Relaxed structures: Tb2Co2I

One point defect at a time was put into Tb2Co2I: I vacancy; Tb interstitial. The perfect cell has 30 atoms. Its lattice was held, and the atoms relaxed.

Tb2Co2I (P63/mmc), spin-polarized, relaxed in PBEsol:
{"group": "P6_3/mmc", "cell": {"a": 3.879, "c": 16.613}, "sites": [["Co", "4f", "1/3", "2/3", 0.0007], ["I", "2d", "1/3", "2/3", 0.75], ["Tb", "4e", 0, 0, 0.1057]]}

A neutral I vacancy in Tb2Co2I (P63/mmc), 30-atom cell, spin-polarized, relaxed in PBEsol:
{"group": "P-62m", "cell": {"a": 6.719, "c": 16.613}, "sites": [["Co", "2e", 0, 0, 0.2491], ["Co", "4h", "1/3", "2/3", 0.2504], ["Co", "6i", 0, 0.3338, 0.2485], ["I", "2c", "1/3", "2/3", 0], ["I", "3g", 0, 0.3337, 0.5], ["Tb", "6i", 0, 0.6668, 0.1447], ["Tb", "6i", 0, 0.6672, 0.3555]]}
